Relaxed structures from a DFT study of Zr on In's site in InAs (F-43m)

They can include metastable forms and reference structures, such as a clean host or a free molecule. Learned potentials proposed many of the starting structures, and made any amorphous part.

A periodic cell (As27In26Zr, charge +1), relaxed in r2SCAN+rVV10:
54
Lattice="9.1235 0 -9.1235 0 9.1235 -9.1235 9.1235 9.1235 0" pbc="T T T"
As 10.589 10.614 -16.789
As 13.67 13.671 -16.717
As 16.693 16.709 -16.691
In 12.173 9.133 -15.197
As 10.647 7.614 -13.678
As 7.608 10.646 -13.672
As 13.684 10.672 -13.686
As 10.658 13.668 -13.704
As 16.716 13.676 -13.669
As 13.684 16.723 -13.684
In 6.088 6.096 -12.154
In 9.126 9.126 -12.153
In 15.197 9.13 -12.175
In 12.157 12.167 -12.15
As 10.682 16.707 -10.671
As 10.643 4.58 -10.646
As 7.604 7.607 -10.641
As 13.682 7.611 -10.644
As 4.577 10.648 -10.64
As 10.642 10.644 -10.64
As 16.766 10.633 -10.596
As 7.613 13.685 -10.637
As 13.697 13.677 -10.649
In 6.072 3.059 -9.09
In 3.078 6.063 -9.095
In 9.123 6.096 -9.123
In 6.092 9.126 -9.12
In 12.156 9.123 -9.124
In 9.125 12.158 -9.12
Zr 9.11 18.146 -9.136
As 7.602 4.58 -7.602
As 4.571 7.613 -7.596
As 10.641 7.605 -7.604
As 7.605 10.644 -7.603
As 13.668 10.645 -7.606
As 10.636 13.686 -7.606
In 6.056 0.043 -6.054
In 3.038 3.056 -6.081
In 9.097 3.053 -6.081
In 6.078 6.089 -6.069
In 12.161 6.096 -6.089
In 9.122 9.123 -6.09
In 6.095 12.168 -6.091
In 0.02 6.063 -6.043
As 4.562 4.559 -4.561
As 7.606 7.609 -4.563
As 10.638 10.644 -4.574
In 3.069 0.043 -3.064
In 9.115 6.055 -3.076
In 0.027 3.057 -3.047
In 6.088 3.057 -3.038
In 3.052 6.09 -3.049
In 3.046 3.056 -0.029
In 6.051 6.059 -0.017

A periodic cell (As27In26Zr, charge -1, atomic moments summing to 1.2 μB), relaxed in r2SCAN+rVV10:
54
Lattice="9.1235 0 -9.1235 0 9.1235 -9.1235 9.1235 9.1235 0" pbc="T T T"
In 12.152 12.149 -18.236
In 15.19 15.196 -18.217
As 10.629 10.629 -16.738
As 13.667 13.662 -16.723
As 16.711 16.718 -16.731
In 12.171 9.149 -15.202
In 9.137 12.155 -15.213
In 15.213 12.174 -15.204
In 12.167 15.203 -15.204
In 18.219 15.217 -15.204
In 15.204 18.233 -15.209
As 10.646 7.605 -13.69
As 7.593 10.646 -13.688
As 13.688 10.662 -13.681
As 10.646 13.672 -13.697
As 16.728 13.68 -13.677
As 13.682 16.733 -13.685
In 12.167 6.094 -12.164
In 9.12 9.126 -12.172
In 15.208 9.146 -12.16
In 6.093 12.176 -12.156
In 12.163 12.175 -12.16
In 18.233 12.159 -12.158
In 9.158 15.208 -12.167
In 15.204 15.206 -12.166
In 12.163 18.235 -12.161
As 10.652 4.561 -10.654
As 4.564 10.648 -10.651
As 7.606 7.599 -10.642
As 13.688 7.603 -10.643
As 10.638 10.644 -10.64
As 16.743 10.637 -10.629
As 7.604 13.704 -10.642
As 13.697 13.674 -10.643
As 10.647 16.726 -10.642
In 12.175 15.211 -9.151
In 9.124 6.067 -9.122
In 6.077 9.125 -9.124
In 12.172 9.128 -9.118
In 9.126 12.188 -9.12
In 15.215 12.156 -9.136
Zr 9.118 18.204 -9.123
As 7.593 4.56 -7.593
As 4.562 7.603 -7.599
As 10.64 7.599 -7.605
As 7.609 10.644 -7.606
As 13.683 10.652 -7.595
As 10.644 13.709 -7.604
In 3.036 3.06 -6.087
In 6.086 6.095 -6.076
In 9.13 9.128 -6.071
As 4.564 4.564 -4.559
As 7.605 7.605 -4.554
As 10.654 10.652 -4.56

A periodic cell (As27In26Zr, atomic moments summing to 0.6 μB), relaxed in r2SCAN+rVV10:
54
Lattice="9.1235 0 -9.1235 0 9.1235 -9.1235 9.1235 9.1235 0" pbc="T T T"
In 12.159 12.162 -18.239
As 10.621 10.626 -16.735
As 13.667 13.675 -16.717
As 16.7 16.706 -16.709
In 9.133 6.084 -15.182
In 12.182 9.15 -15.188
As 10.653 7.616 -13.678
As 7.603 10.65 -13.681
As 13.691 10.68 -13.678
As 10.655 13.68 -13.687
As 16.727 13.685 -13.674
As 13.687 16.732 -13.683
In 6.088 6.095 -12.16
In 12.173 6.095 -12.159
In 3.058 9.135 -12.167
In 9.126 9.134 -12.161
In 15.202 9.147 -12.167
In 9.137 15.204 -12.17
In 12.167 12.178 -12.143
As 10.652 4.572 -10.639
As 7.606 7.61 -10.641
As 13.686 7.615 -10.641
As 10.643 10.649 -10.636
As 16.756 10.635 -10.629
As 4.571 10.657 -10.645
As 7.61 13.698 -10.637
As 13.708 13.682 -10.638
As 10.684 16.715 -10.644
In 6.091 3.039 -9.119
In 3.075 6.078 -9.114
In 9.124 6.088 -9.121
In 15.183 6.071 -9.113
In 6.084 9.133 -9.123
In 12.167 9.132 -9.114
In 9.128 12.178 -9.115
Zr 9.119 18.183 -9.12
As 7.602 4.569 -7.599
As 4.575 7.614 -7.588
As 10.642 7.607 -7.602
As 7.608 10.648 -7.603
As 13.681 10.655 -7.594
As 10.646 13.699 -7.598
In 6.074 0.009 -6.071
In 3.039 3.058 -6.075
In 9.117 3.053 -6.074
In 6.091 6.093 -6.07
In 12.165 6.094 -6.079
In 9.127 9.131 -6.077
In 6.094 12.179 -6.088
As 4.565 4.569 -4.556
As 7.609 7.612 -4.552
As 10.647 10.649 -4.559
In 0.017 3.055 -3.039
In 6.093 3.059 -3.035

A periodic cell (As64In63Zr, charge +1), relaxed in r2SCAN+rVV10:
128
Lattice="-12.1647 0 12.1647 0 12.1647 12.1647 -12.1647 12.1647 0" pbc="T T T"
In -3.056 3.057 0.022
In -6.077 6.079 0.01
In -9.098 9.102 0.016
In -6.086 3.049 3.047
In -9.12 6.084 3.045
In -3.047 6.09 3.048
In -6.079 9.122 3.047
In -3.062 0.017 3.061
In -0.022 3.056 3.053
In -12.15 9.101 3.067
In -9.105 12.149 3.058
As -4.563 4.565 4.564
As -7.602 7.604 4.562
As -10.647 10.649 4.569
As -13.684 13.684 4.569
In -6.082 0.009 6.082
In -9.119 3.048 6.08
In -3.045 3.048 6.086
In -12.155 6.079 6.088
In -6.082 6.087 6.083
In -0.008 6.078 6.077
In -15.205 9.127 6.09
In -9.119 9.123 6.084
In -3.044 9.122 6.082
In -12.164 12.167 6.095
In -6.081 12.157 6.083
In -9.126 15.204 6.087
As -7.601 4.565 7.601
As -10.644 7.607 7.603
As -4.56 7.604 7.604
As -13.685 10.646 7.606
As -7.604 10.645 7.604
As -16.725 13.687 7.603
As -10.643 13.688 7.607
As -13.686 16.726 7.604
In -9.102 0.017 9.104
In -6.077 3.049 9.118
In -12.143 3.057 9.109
In -15.203 6.087 9.128
In -9.117 6.09 9.116
In -3.042 6.083 9.121
In -18.24 9.126 9.126
In -12.162 9.127 9.125
In -6.083 9.122 9.119
In -0.012 9.099 9.098
In -3.058 12.146 9.105
In -15.204 12.169 9.125
In -9.124 12.165 9.125
In -12.166 15.207 9.126
In -6.087 15.204 9.126
In -9.122 18.239 9.124
As -10.645 4.575 10.644
As -13.685 7.608 10.643
As -7.603 7.606 10.644
As -16.723 10.646 10.643
As -10.643 10.646 10.644
As -4.569 10.647 10.647
As -19.758 13.684 10.644
As -13.684 13.687 10.645
As -7.605 13.688 10.644
As -16.723 16.726 10.643
As -10.642 16.725 10.643
As -13.68 19.763 10.646
In -9.109 3.057 12.141
In -3.064 9.101 12.149
In -12.164 6.097 12.165
In -6.086 6.079 12.155
In -15.204 9.127 12.167
In -9.124 9.127 12.163
In -18.234 12.167 12.165
In -12.164 12.166 12.165
In -6.094 12.166 12.165
In -15.203 15.207 12.163
In -9.124 15.206 12.167
In -12.163 18.238 12.165
Zr -12.166 24.315 12.163
As -13.685 4.575 13.684
As -16.725 7.607 13.686
As -10.643 7.608 13.685
As -19.758 10.648 13.683
As -13.685 10.646 13.685
As -7.605 10.645 13.686
As -22.824 13.668 13.668
As -16.721 13.688 13.686
As -10.643 13.687 13.685
As -4.571 13.684 13.685
As -19.769 16.724 13.686
As -13.685 16.725 13.687
As -7.604 16.727 13.688
As -16.732 19.761 13.692
As -10.646 19.764 13.683
As -13.679 22.812 13.68
In -9.127 6.086 15.201
In -12.166 9.127 15.205
In -6.089 9.125 15.204
In -15.204 12.165 15.205
In -9.124 12.169 15.205
In -18.242 15.205 15.203
In -12.162 15.206 15.205
In -15.205 18.24 15.205
As -13.684 7.606 16.726
As -16.723 10.645 16.726
As -10.642 10.645 16.723
As -19.764 13.69 16.729
As -13.684 13.688 16.724
As -7.604 13.687 16.726
As -22.806 16.724 16.723
As -16.729 16.725 16.728
As -10.642 16.727 16.725
As -19.768 19.763 16.724
As -13.693 19.76 16.735
As -16.73 22.803 16.73
In -9.123 9.125 18.239
In -12.164 12.166 18.235
In -15.204 15.205 18.241
In -18.247 18.247 18.247
As -13.68 10.646 19.76
As -16.727 13.69 19.766
As -10.644 13.683 19.76
As -19.765 16.724 19.764
As -13.689 16.725 19.769
As -22.799 19.759 19.759
As -16.725 19.765 19.769
As -19.763 22.803 19.764
As -13.671 13.67 22.824
As -16.725 16.725 22.806
As -19.759 19.761 22.803
As -22.814 22.813 22.815

A periodic cell (As27In26Zr, charge +1), relaxed in HSE06:
54
Lattice="9.1235 0 -9.1235 0 9.1235 -9.1235 9.1235 9.1235 0" pbc="T T T"
As 10.584 10.607 -16.794
As 13.673 13.673 -16.724
As 16.703 16.719 -16.701
In 12.166 9.131 -15.204
As 10.647 7.615 -13.681
As 7.609 10.647 -13.675
As 13.684 10.66 -13.686
As 10.649 13.671 -13.699
As 16.722 13.677 -13.673
As 13.684 16.725 -13.684
In 6.089 6.093 -12.155
In 9.126 9.127 -12.155
In 15.201 9.13 -12.168
In 12.158 12.165 -12.153
As 10.674 16.719 -10.662
As 10.643 4.577 -10.643
As 7.604 7.608 -10.641
As 13.683 7.612 -10.645
As 4.575 10.647 -10.639
As 10.643 10.645 -10.641
As 16.773 10.627 -10.59
As 7.61 13.685 -10.639
As 13.695 13.677 -10.644
In 6.077 3.054 -9.092
In 3.071 6.066 -9.095
In 9.123 6.094 -9.123
In 6.091 9.127 -9.12
In 12.158 9.124 -9.124
In 9.125 12.16 -9.121
Zr 9.111 18.149 -9.135
As 7.604 4.576 -7.602
As 4.567 7.615 -7.598
As 10.642 7.606 -7.605
As 7.606 10.645 -7.602
As 13.671 10.646 -7.605
As 10.638 13.684 -7.604
In 6.06 0.042 -6.058
In 9.101 3.047 -6.085
In 3.04 3.054 -6.078
In 6.08 6.091 -6.073
In 12.16 6.092 -6.089
In 9.123 9.124 -6.088
In 6.092 12.166 -6.089
In 0.021 6.067 -6.05
As 4.562 4.565 -4.561
As 7.604 7.612 -4.561
As 10.638 10.646 -4.571
In 3.065 0.042 -3.061
In 9.112 6.062 -3.068
In 0.026 3.053 -3.042
In 6.086 3.054 -3.04
In 3.048 6.091 -3.046
In 3.041 3.049 -0.027
In 6.056 6.064 -0.018

A periodic cell (As27In26Zr, net moment 1 μB), relaxed in HSE06:
54
Lattice="9.1235 0 -9.1235 0 9.1235 -9.1235 9.1235 9.1235 0" pbc="T T T"
In 12.159 12.162 -18.239
As 10.621 10.626 -16.735
As 13.667 13.675 -16.717
As 16.7 16.706 -16.709
In 9.133 6.084 -15.182
In 12.182 9.15 -15.188
As 10.653 7.616 -13.678
As 7.603 10.65 -13.681
As 13.691 10.68 -13.678
As 10.655 13.68 -13.687
As 16.727 13.685 -13.674
As 13.687 16.732 -13.683
In 6.088 6.095 -12.16
In 12.173 6.095 -12.159
In 3.058 9.135 -12.167
In 9.126 9.134 -12.161
In 15.202 9.147 -12.167
In 9.137 15.204 -12.17
In 12.167 12.178 -12.143
As 10.652 4.572 -10.639
As 7.606 7.61 -10.641
As 13.686 7.615 -10.641
As 10.643 10.649 -10.636
As 16.756 10.635 -10.629
As 4.571 10.657 -10.645
As 7.61 13.698 -10.637
As 13.708 13.682 -10.638
As 10.684 16.715 -10.644
In 6.091 3.039 -9.119
In 3.075 6.078 -9.114
In 9.124 6.088 -9.121
In 15.183 6.071 -9.113
In 6.084 9.133 -9.123
In 12.167 9.132 -9.114
In 9.128 12.178 -9.115
Zr 9.119 18.183 -9.12
As 7.602 4.569 -7.599
As 4.575 7.614 -7.588
As 10.642 7.607 -7.602
As 7.608 10.648 -7.603
As 13.681 10.655 -7.594
As 10.646 13.699 -7.598
In 6.074 0.009 -6.071
In 3.039 3.058 -6.075
In 9.117 3.053 -6.074
In 6.091 6.093 -6.07
In 12.165 6.094 -6.079
In 9.127 9.131 -6.077
In 6.094 12.179 -6.088
As 4.565 4.569 -4.556
As 7.609 7.612 -4.552
As 10.647 10.649 -4.559
In 0.017 3.055 -3.039
In 6.093 3.059 -3.035

A periodic cell (As27In26Zr, charge -1, net moment 2 μB), relaxed in HSE06:
54
Lattice="9.1235 0 -9.1235 0 9.1235 -9.1235 9.1235 9.1235 0" pbc="T T T"
In 12.154 12.15 -18.23
In 15.201 15.202 -18.219
As 10.638 10.638 -16.729
As 13.674 13.672 -16.729
As 16.725 16.72 -16.737
In 12.167 9.151 -15.205
In 9.141 12.155 -15.212
In 15.209 12.173 -15.203
In 12.169 15.202 -15.2
In 18.219 15.215 -15.21
In 15.213 18.221 -15.217
As 10.644 7.605 -13.693
As 7.596 10.644 -13.692
As 13.688 10.655 -13.682
As 10.641 13.676 -13.691
As 16.731 13.682 -13.68
As 13.683 16.739 -13.685
In 12.161 6.095 -12.16
In 9.122 9.128 -12.173
In 15.21 9.149 -12.158
In 6.088 12.168 -12.16
In 12.166 12.173 -12.162
In 18.228 12.157 -12.158
In 9.154 15.208 -12.161
In 15.201 15.205 -12.169
In 12.154 18.222 -12.153
As 10.647 4.557 -10.648
As 7.603 7.601 -10.645
As 13.69 7.604 -10.642
As 4.558 10.644 -10.65
As 10.641 10.647 -10.643
As 16.735 10.642 -10.637
As 7.601 13.695 -10.646
As 13.693 13.679 -10.638
As 10.636 16.724 -10.635
In 9.124 6.073 -9.122
In 6.077 9.128 -9.123
In 12.172 9.129 -9.119
In 9.126 12.183 -9.121
In 15.215 12.154 -9.14
In 12.165 15.213 -9.15
Zr 9.12 18.222 -9.122
As 7.599 4.557 -7.598
As 4.558 7.604 -7.601
As 10.645 7.601 -7.601
As 7.607 10.646 -7.603
As 13.688 10.648 -7.597
As 10.647 13.7 -7.6
In 3.039 3.05 -6.083
In 6.09 6.095 -6.082
In 9.129 9.129 -6.071
As 4.563 4.57 -4.56
As 7.606 7.605 -4.552
As 10.651 10.649 -4.555

A periodic cell (As27In26Zr, charge +1), relaxed in DD-RSH-CAM:
54
Lattice="9.1235 0 -9.1235 0 9.1235 -9.1235 9.1235 9.1235 0" pbc="T T T"
As 10.577 10.601 -16.801
As 13.672 13.673 -16.725
As 16.706 16.724 -16.704
In 12.164 9.134 -15.206
As 10.648 7.616 -13.682
As 7.61 10.647 -13.675
As 13.684 10.661 -13.686
As 10.649 13.671 -13.7
As 16.723 13.676 -13.672
As 13.684 16.726 -13.684
In 6.089 6.093 -12.155
In 9.126 9.126 -12.155
In 15.204 9.132 -12.166
In 12.158 12.165 -12.153
As 10.67 16.723 -10.658
As 10.643 4.577 -10.643
As 7.604 7.608 -10.641
As 13.684 7.613 -10.645
As 4.575 10.648 -10.638
As 10.643 10.645 -10.641
As 16.78 10.622 -10.583
As 7.611 13.686 -10.638
As 13.695 13.676 -10.644
In 6.08 3.052 -9.093
In 3.07 6.068 -9.096
In 9.123 6.093 -9.123
In 6.091 9.127 -9.119
In 12.158 9.124 -9.124
In 9.125 12.159 -9.121
Zr 9.11 18.144 -9.136
As 7.604 4.576 -7.602
As 4.566 7.615 -7.596
As 10.642 7.606 -7.605
As 7.605 10.645 -7.602
As 13.671 10.646 -7.606
As 10.638 13.685 -7.605
In 6.061 0.042 -6.059
In 9.103 3.044 -6.088
In 3.039 3.054 -6.079
In 0.02 6.069 -6.051
In 6.08 6.091 -6.073
In 12.16 6.092 -6.089
In 9.123 9.123 -6.088
In 6.092 12.167 -6.089
As 4.562 4.564 -4.561
As 7.604 7.612 -4.559
As 10.637 10.646 -4.571
In 3.063 0.042 -3.06
In 9.113 6.064 -3.067
In 0.025 3.051 -3.039
In 6.086 3.054 -3.039
In 3.048 6.091 -3.046
In 3.039 3.047 -0.025
In 6.057 6.066 -0.017

A periodic cell (As27In26Zr, net moment 1 μB), relaxed in DD-RSH-CAM:
54
Lattice="9.1235 0 -9.1235 0 9.1235 -9.1235 9.1235 9.1235 0" pbc="T T T"
In 12.154 12.157 -18.237
As 10.617 10.618 -16.749
As 13.669 13.675 -16.723
As 16.701 16.716 -16.721
In 9.132 6.091 -15.193
In 12.174 9.152 -15.198
In 15.214 12.177 -15.207
As 10.652 7.618 -13.683
As 7.607 10.65 -13.683
As 13.69 10.668 -13.678
As 10.644 13.684 -13.682
As 16.736 13.687 -13.678
As 13.687 16.736 -13.682
In 9.135 3.048 -12.156
In 6.089 6.091 -12.16
In 12.168 6.095 -12.159
In 9.128 9.134 -12.161
In 15.207 9.149 -12.161
In 9.134 15.214 -12.159
In 12.167 12.178 -12.149
As 10.649 4.569 -10.638
As 7.607 7.611 -10.64
As 13.687 7.615 -10.643
As 16.759 10.629 -10.618
As 4.569 10.657 -10.642
As 10.646 10.652 -10.636
As 7.608 13.697 -10.637
As 13.706 13.68 -10.633
As 10.682 16.726 -10.631
In 6.099 3.037 -9.121
In 3.072 6.079 -9.114
In 9.125 6.088 -9.119
In 15.184 6.072 -9.115
In 6.084 9.134 -9.12
In 12.169 9.132 -9.115
In 9.128 12.177 -9.116
Zr 9.118 18.183 -9.121
As 7.606 4.567 -7.598
As 4.572 7.616 -7.588
As 10.644 7.609 -7.599
As 7.607 10.651 -7.6
As 13.684 10.655 -7.596
As 10.648 13.697 -7.598
In 6.079 0.01 -6.075
In 9.126 3.044 -6.083
In 3.042 3.055 -6.074
In 6.093 6.094 -6.073
In 12.164 6.09 -6.078
In 9.126 9.131 -6.076
As 4.566 4.572 -4.556
As 10.646 10.649 -4.557
As 7.607 7.614 -4.549
In 3.053 0.012 -3.04
In 6.092 3.054 -3.037

A periodic cell (As27In26Zr, charge -1, net moment 2 μB), relaxed in DD-RSH-CAM:
54
Lattice="9.1235 0 -9.1235 0 9.1235 -9.1235 9.1235 9.1235 0" pbc="T T T"
In 12.151 12.148 -18.23
In 15.202 15.203 -18.218
As 10.631 10.631 -16.736
As 13.673 13.671 -16.73
As 16.729 16.725 -16.742
In 12.166 9.152 -15.206
In 9.141 12.152 -15.214
In 15.21 12.173 -15.203
In 12.17 15.202 -15.201
In 18.219 15.217 -15.212
In 15.214 18.222 -15.219
As 10.644 7.606 -13.694
As 7.596 10.644 -13.693
As 13.688 10.655 -13.682
As 10.64 13.676 -13.692
As 16.733 13.682 -13.68
As 13.683 16.74 -13.685
In 12.161 6.095 -12.16
In 9.122 9.128 -12.173
In 15.211 9.15 -12.157
In 6.088 12.168 -12.16
In 12.166 12.174 -12.162
In 18.228 12.155 -12.155
In 9.155 15.209 -12.16
In 15.201 15.205 -12.169
In 12.153 18.223 -12.152
As 10.647 4.557 -10.648
As 7.603 7.601 -10.644
As 13.691 7.604 -10.642
As 4.558 10.645 -10.649
As 10.641 10.647 -10.642
As 16.742 10.635 -10.63
As 7.601 13.697 -10.646
As 13.693 13.679 -10.636
As 10.632 16.729 -10.631
In 12.164 15.214 -9.15
In 9.124 6.072 -9.122
In 6.076 9.128 -9.123
In 12.173 9.129 -9.12
In 9.126 12.184 -9.121
In 15.217 12.152 -9.14
Zr 9.12 18.221 -9.122
As 7.599 4.557 -7.598
As 4.557 7.605 -7.601
As 10.644 7.601 -7.602
As 7.607 10.646 -7.603
As 13.688 10.649 -7.597
As 10.647 13.701 -7.6
In 3.039 3.05 -6.084
In 6.09 6.095 -6.082
In 9.129 9.129 -6.07
As 4.564 4.57 -4.559
As 7.606 7.606 -4.551
As 10.651 10.649 -4.555
